Relaxed structures: Mn3Fe4

The amount of Ru in Mn3Fe4 was varied, by putting it in place of one Fe atom (site 1 of 4) in cells of 28 and 7 atoms. In each cell the atoms and the lattice relaxed.

Ru substituting for Fe (site 1 of 4) in Mn3Fe4 (R3m), 6.25% Ru, spin-polarized, not the ground state, relaxed in r2SCAN:
{"group": "R3m", "cell": {"a": 5.334, "c": 45.963}, "sites": [["Fe", "3a", 0, 0, 0.2866], ["Fe", "3a", 0, 0, 0.7127], ["Fe", "3a", 0, 0, 0.8582], ["Fe", "9b", 0.0004, 0.5002, 0.8581], ["Fe", "9b", 0.0024, 0.5012, 0.2862], ["Fe", "9b", 0.1669, 0.3337, 0.3329], ["Fe", "9b", 0.1678, 0.3356, 0.0462], ["Mn", "3a", 0, 0, 0.1444], ["Mn", "3a", 0, 0, 0.426], ["Mn", "3a", 0, 0, 0.5726], ["Mn", "9b", 0.0002, 0.5001, 0.5728], ["Mn", "9b", 0.1667, 0.3334, 0.4779], ["Mn", "9b", 0.1668, 0.3337, 0.7592], ["Ru", "3a", 0, 0, 0.9996]]}

Ru substituting for Fe (site 1 of 4) in Mn3Fe4 (R3m), 6.25% Ru, spin-polarized, not the ground state, relaxed in PBEsol (doubtful):
{"group": "R3m", "cell": {"a": 4.901, "c": 42.103}, "sites": [["Fe", "3a", 0, 0, 0.2851], ["Fe", "3a", 0, 0, 0.7148], ["Fe", "3a", 0, 0, 0.8572], ["Fe", "9b", 0.0007, 0.5004, 0.857], ["Fe", "9b", 0.006, 0.503, 0.2852], ["Fe", "9b", 0.1668, 0.3336, 0.3333], ["Fe", "9b", 0.1693, 0.3386, 0.0482], ["Mn", "3a", 0, 0, 0.1426], ["Mn", "3a", 0, 0, 0.4293], ["Mn", "3a", 0, 0, 0.5709], ["Mn", "9b", 0.0009, 0.5005, 0.4281], ["Mn", "9b", 0.1669, 0.3337, 0.905], ["Mn", "9b", 0.1671, 0.3343, 0.4766], ["Ru", "3a", 0, 0, 0]]}

Ru substituting for Fe (site 1 of 4) in Mn3Fe4 (R3m), 25% Ru, spin-polarized, not the ground state, relaxed in r2SCAN (doubtful):
7
Lattice="2.6761 0 0 -1.338 -2.3175 0 0 1.545 -14.8797" pbc="T T T"
Ru 1.338 -0.773 -14.853
Fe 0 0 -12.749
Mn 1.338 0.773 -10.665
Mn 1.338 -0.773 -8.528
Fe 0 0 -6.381
Mn 0 -1.545 -4.237
Fe 1.338 -0.773 -2.105

Ru substituting for Fe (site 1 of 4) in Mn3Fe4 (R3m), 25% Ru, spin-polarized, not the ground state, relaxed in PBEsol (doubtful):
7
Lattice="2.4871 0 0 -1.2435 -2.1539 0 0 1.4359 -14.0637" pbc="T T T"
Fe 0 0 -11.952
Mn 1.244 0.718 -9.979
Mn 1.244 -0.718 -8.024
Fe 0 0 -6.035
Mn 0 -1.436 -4.075
Fe 1.244 -0.718 -2.124
Ru 0 0 -0.002
